Relaxed structures: Bi2OS2

The amount of Sb in Bi2OS2 was varied, by putting it in place of one Bi atom (4-fold site) in cells of 50, 20 and 10 atoms. In each cell the atoms and the lattice relaxed.

Bi2OS2 (P4/nmm), relaxed in PBEsol+D3 (GPAW):
{"group": "P4/nmm", "origin": 2, "cell": {"a": 3.917, "c": 13.709}, "sites": [["Bi", "2c", 0.25, 0.25, 0.369], ["Bi", "2c", 0.25, 0.25, 0.9077], ["O", "2a", 0.25, 0.75, 0], ["S", "2c", 0.25, 0.25, 0.1868], ["S", "2c", 0.25, 0.25, 0.6061]]}

Bi2OS2 (P4/nmm), relaxed in r2SCAN+rVV10 (VASP):
{"group": "P4/nmm", "origin": 2, "cell": {"a": 3.952, "c": 13.914}, "sites": [["Bi", "2c", 0.25, 0.25, 0.367], ["Bi", "2c", 0.25, 0.25, 0.9099], ["O", "2a", 0.25, 0.75, 0], ["S", "2c", 0.25, 0.25, 0.1871], ["S", "2c", 0.25, 0.25, 0.6074]]}

Bi2OS2 (P4/nmm), relaxed in LDA (CP2K):
{"group": "P4/nmm", "origin": 2, "cell": {"a": 3.927, "c": 13.702}, "sites": [["Bi", "2c", 0.25, 0.25, 0.3693], ["Bi", "2c", 0.25, 0.25, 0.9074], ["O", "2a", 0.25, 0.75, 0], ["S", "2c", 0.25, 0.25, 0.1866], ["S", "2c", 0.25, 0.25, 0.6042]]}

Sb substituting for Bi (4-fold site) in Bi2OS2 (P4/nmm), 5% Sb, relaxed in HSE06+D3 (VASP):
{"group": "P4", "cell": {"a": 8.776, "c": 13.961}, "sites": [["Bi", "1a", 0, 0, 0.6323], ["Bi", "1b", 0.5, 0.5, 0.367], ["Bi", "1b", 0.5, 0.5, 0.9126], ["Bi", "4d", 0.1003, 0.3007, 0.3649], ["Bi", "4d", 0.1017, 0.3014, 0.9098], ["Bi", "4d", 0.1987, 0.5982, 0.092], ["Bi", "4d", 0.1999, 0.6006, 0.6344], ["O", "2c", 0, 0.5, 0.9999], ["O", "4d", 0.0953, 0.8069, 0.9997], ["O", "4d", 0.2995, 0.399, 0.0007], ["S", "1a", 0, 0, 0.3907], ["S", "1a", 0, 0, 0.8101], ["S", "1b", 0.5, 0.5, 0.1873], ["S", "1b", 0.5, 0.5, 0.6082], ["S", "4d", 0.1001, 0.3007, 0.608], ["S", "4d", 0.1034, 0.3073, 0.1873], ["S", "4d", 0.1996, 0.6006, 0.8133], ["S", "4d", 0.2009, 0.6009, 0.3943], ["Sb", "1a", 0, 0, 0.0741]]}

Sb substituting for Bi (4-fold site) in Bi2OS2 (P4/nmm), 5% Sb, relaxed in rVV10 (our DFT code):
{"group": "P4", "cell": {"a": 8.951, "c": 14.164}, "sites": [["Bi", "1a", 0, 0, 0.6311], ["Bi", "1b", 0.5, 0.5, 0.3682], ["Bi", "1b", 0.5, 0.5, 0.9116], ["Bi", "4d", 0.1003, 0.3005, 0.3666], ["Bi", "4d", 0.1016, 0.3016, 0.9088], ["Bi", "4d", 0.1988, 0.5996, 0.0924], ["Bi", "4d", 0.1998, 0.6005, 0.6327], ["O", "2c", 0, 0.5, 0.9997], ["O", "4d", 0.0958, 0.8059, 0], ["O", "4d", 0.2997, 0.3987, 0.0007], ["S", "1a", 0, 0, 0.3948], ["S", "1a", 0, 0, 0.8103], ["S", "1b", 0.5, 0.5, 0.1875], ["S", "1b", 0.5, 0.5, 0.6049], ["S", "4d", 0.1001, 0.3006, 0.6048], ["S", "4d", 0.103, 0.3059, 0.1876], ["S", "4d", 0.1996, 0.6005, 0.8131], ["S", "4d", 0.2007, 0.6009, 0.3973], ["Sb", "1a", 0, 0, 0.0761]]}

Sb substituting for Bi (4-fold site) in Bi2OS2 (P4/nmm), 5% Sb, relaxed in r2SCAN+D3(BJ) (our DFT code):
{"group": "P4", "cell": {"a": 8.806, "c": 13.921}, "sites": [["Bi", "1a", 0, 0, 0.6315], ["Bi", "1b", 0.5, 0.5, 0.3676], ["Bi", "1b", 0.5, 0.5, 0.9122], ["Bi", "4d", 0.1002, 0.3006, 0.3658], ["Bi", "4d", 0.1018, 0.3015, 0.9092], ["Bi", "4d", 0.1986, 0.5987, 0.0924], ["Bi", "4d", 0.1999, 0.6006, 0.6335], ["O", "2c", 0, 0.5, 0.9998], ["O", "4d", 0.0954, 0.8068, 0.9998], ["O", "4d", 0.2995, 0.3989, 0.0007], ["S", "1a", 0, 0, 0.391], ["S", "1a", 0, 0, 0.8105], ["S", "1b", 0.5, 0.5, 0.1868], ["S", "1b", 0.5, 0.5, 0.6082], ["S", "4d", 0.1001, 0.3007, 0.6081], ["S", "4d", 0.1033, 0.3072, 0.187], ["S", "4d", 0.1996, 0.6006, 0.8137], ["S", "4d", 0.2009, 0.601, 0.3942], ["Sb", "1a", 0, 0, 0.0745]]}

Sb substituting for Bi (4-fold site) in Bi2OS2 (P4/nmm), 5% Sb, relaxed in LDA (CP2K):
{"group": "P4", "cell": {"a": 8.765, "c": 13.707}, "sites": [["Bi", "1a", 0, 0, 0.6297], ["Bi", "1b", 0.5, 0.5, 0.37], ["Bi", "1b", 0.5, 0.5, 0.909], ["Bi", "4d", 0.1002, 0.3003, 0.368], ["Bi", "4d", 0.1013, 0.3012, 0.9066], ["Bi", "4d", 0.199, 0.5996, 0.0946], ["Bi", "4d", 0.1998, 0.6005, 0.631], ["O", "2c", 0, 0.5, 0.9998], ["O", "4d", 0.0962, 0.8054, 0.0003], ["O", "4d", 0.2998, 0.3987, 0.0006], ["S", "1a", 0, 0, 0.3958], ["S", "1a", 0, 0, 0.812], ["S", "1b", 0.5, 0.5, 0.1864], ["S", "1b", 0.5, 0.5, 0.605], ["S", "4d", 0.1001, 0.3005, 0.6048], ["S", "4d", 0.102, 0.3036, 0.186], ["S", "4d", 0.1995, 0.6004, 0.8143], ["S", "4d", 0.2006, 0.6008, 0.3967], ["Sb", "1a", 0, 0, 0.08]]}

Sb substituting for Bi (4-fold site) in Bi2OS2 (P4/nmm), 12.5% Sb, relaxed in HSE06+D3 (VASP):
20
Lattice="-3.9111 3.9111 0 -3.9111 -3.9111 0 3.9111 0 13.9606" pbc="T T T"
O -5.867 -1.906 0.012
O -7.773 0 0.012
O -3.961 0 0.012
O -5.867 1.906 0.012
Sb -5.867 0 1.095
Bi -1.956 0 1.329
S -3.911 -1.956 2.603
S -3.911 1.956 2.603
Bi -3.911 -1.956 5.08
Bi -3.911 1.956 5.08
S -1.956 0 5.494
S -5.867 0 5.585
S 0 -1.956 8.483
S 0 1.956 8.483
Bi -1.956 0 8.829
Bi 1.956 0 8.862
S -1.956 0 11.328
S 1.956 0 11.384
Bi 0 -1.956 12.7
Bi 0 1.956 12.7

Sb substituting for Bi (4-fold site) in Bi2OS2 (P4/nmm), 12.5% Sb, relaxed in rVV10 (our DFT code):
20
Lattice="-3.9939 3.9939 0 -3.9939 -3.9939 0 3.9939 0 14.1594" pbc="T T T"
O -5.991 -1.954 0.013
O -7.945 0 0.013
O -4.036 0 0.013
O -5.991 1.954 0.013
Sb -5.991 0 1.134
Bi -1.997 0 1.343
S -3.994 -1.997 2.647
S -3.994 1.997 2.647
Bi -3.994 -1.997 5.18
Bi -3.994 1.997 5.18
S -1.997 0 5.63
S -5.991 0 5.703
S 0 -1.997 8.551
S 0 1.997 8.551
Bi -1.997 0 8.931
Bi 1.997 0 8.963
S -1.997 0 11.489
S 1.997 0 11.541
Bi 0 -1.997 12.867
Bi 0 1.997 12.867

Sb substituting for Bi (4-fold site) in Bi2OS2 (P4/nmm), 12.5% Sb, relaxed in r2SCAN+D3(BJ) (our DFT code):
20
Lattice="-3.9295 3.9295 0 -3.9295 -3.9295 0 3.9295 0 13.8923" pbc="T T T"
O -5.894 -1.915 0.011
O -7.809 0 0.011
O -3.979 0 0.011
O -5.894 1.915 0.011
Sb -5.894 0 1.095
Bi -1.965 0 1.324
S -3.93 -1.965 2.588
S -3.93 1.965 2.588
Bi -3.93 -1.965 5.074
Bi -3.93 1.965 5.074
S -1.965 0 5.468
S -5.894 0 5.562
S 0 -1.965 8.445
S 0 1.965 8.445
Bi -1.965 0 8.763
Bi 1.965 0 8.801
S -1.965 0 11.274
S 1.965 0 11.335
Bi 0 -1.965 12.626
Bi 0 1.965 12.626

Sb substituting for Bi (4-fold site) in Bi2OS2 (P4/nmm), 12.5% Sb, relaxed in LDA (CP2K):
20
Lattice="-3.914 3.914 0 -3.914 -3.914 0 3.914 0 13.6637" pbc="T T T"
O -5.871 -1.916 0.017
O -7.787 0 0.017
O -3.955 0 0.017
O -5.871 1.916 0.017
Sb -5.871 0 1.147
Bi -1.957 0 1.321
S -3.914 -1.957 2.534
S -3.914 1.957 2.534
Bi -3.914 -1.957 5.027
Bi -3.914 1.957 5.027
S -1.957 0 5.417
S -5.871 0 5.488
S 0 -1.957 8.259
S 0 1.957 8.259
Bi -1.957 0 8.588
Bi 1.957 0 8.615
S -1.957 0 11.104
S 1.957 0 11.152
Bi 0 -1.957 12.386
Bi 0 1.957 12.386

Sb substituting for Bi (4-fold site) in Bi2OS2 (P4/nmm), 25% Sb, relaxed in HSE06+D3 (VASP):
10
Lattice="3.8966 0 0 0 3.8966 0 0 0 13.8792" pbc="T T T"
O 0 0 0.036
O 1.948 1.948 0.036
Sb 1.948 0 1.179
S 0 1.948 2.561
Bi 0 1.948 5.028
S 1.948 0 5.511
S 0 1.948 8.474
Bi 1.948 0 8.773
S 1.948 0 11.301
Bi 0 1.948 12.617

Sb substituting for Bi (4-fold site) in Bi2OS2 (P4/nmm), 25% Sb, relaxed in rVV10 (our DFT code):
10
Lattice="3.9821 0 0 0 3.9821 0 0 0 14.1036" pbc="T T T"
O 0 0 0.031
O 1.991 1.991 0.031
Sb 1.991 0 1.206
S 0 1.991 2.616
Bi 0 1.991 5.137
S 1.991 0 5.644
S 0 1.991 8.568
Bi 1.991 0 8.898
S 1.991 0 11.479
Bi 0 1.991 12.807

Sb substituting for Bi (4-fold site) in Bi2OS2 (P4/nmm), 25% Sb, relaxed in r2SCAN+D3(BJ) (our DFT code):
10
Lattice="3.9155 0 0 0 3.9155 0 0 0 13.8401" pbc="T T T"
O 0 0 0.032
O 1.958 1.958 0.032
Sb 1.958 0 1.178
S 0 1.958 2.553
Bi 0 1.958 5.027
S 1.958 0 5.503
S 0 1.958 8.456
Bi 1.958 0 8.735
S 1.958 0 11.273
Bi 0 1.958 12.571

Sb substituting for Bi (4-fold site) in Bi2OS2 (P4/nmm), 25% Sb, relaxed in PBEsol+D3 (GPAW):
10
Lattice="3.8869 0 0 0 3.8869 0 0 0 13.6403" pbc="T T T"
O 0 0 0.039
O 1.943 1.943 0.039
Sb 1.943 0 1.197
S 0 1.943 2.505
Bi 0 1.943 4.981
S 1.943 0 5.433
S 0 1.943 8.308
Bi 1.943 0 8.581
S 1.943 0 11.115
Bi 0 1.943 12.363

Sb substituting for Bi (4-fold site) in Bi2OS2 (P4/nmm), 25% Sb, relaxed in r2SCAN+rVV10 (VASP):
10
Lattice="3.9204 0 0 0 3.9204 0 0 0 13.838" pbc="T T T"
O 0 0 0.035
O 1.96 1.96 0.035
Sb 1.96 0 1.174
S 0 1.96 2.552
Bi 0 1.96 5.027
S 1.96 0 5.509
S 0 1.96 8.458
Bi 1.96 0 8.728
S 1.96 0 11.272
Bi 0 1.96 12.562

Sb substituting for Bi (4-fold site) in Bi2OS2 (P4/nmm), 25% Sb, relaxed in LDA (CP2K):
10
Lattice="3.8998 0 0 0 3.8998 0 0 0 13.6349" pbc="T T T"
O 0 0 0.038
O 1.95 1.95 0.038
Sb 1.95 0 1.213
S 0 1.95 2.504
Bi 0 1.95 4.987
S 1.95 0 5.44
S 0 1.95 8.272
Bi 1.95 0 8.576
S 1.95 0 11.113
Bi 0 1.95 12.359
